Relaxed structures: HfZr3O8

In HfZr3O8 at 5 GPa, every O atom was replaced by S or Se. Each began in the structure of HfZr3O8, and the atoms and the lattice relaxed at 5 GPa within its symmetry.

HfZr3S8 (P4/mmm), at 5 GPa, relaxed in PBEsol (VASP):
{"group": "P4/mmm", "cell": {"a": 4.31, "c": 12.186}, "sites": [["Hf", "1c", 0.5, 0.5, 0], ["S", "4i", 0, 0.5, 0.1235], ["S", "4i", 0, 0.5, 0.3748], ["Zr", "1d", 0.5, 0.5, 0.5], ["Zr", "2g", 0, 0, 0.2495]]}

HfZr3Se8 (P4/mmm), at 5 GPa, relaxed in PBEsol (VASP):
{"group": "P4/mmm", "cell": {"a": 4.524, "c": 12.795}, "sites": [["Hf", "1c", 0.5, 0.5, 0], ["Se", "4i", 0, 0.5, 0.1235], ["Se", "4i", 0, 0.5, 0.3748], ["Zr", "1d", 0.5, 0.5, 0.5], ["Zr", "2g", 0, 0, 0.2494]]}
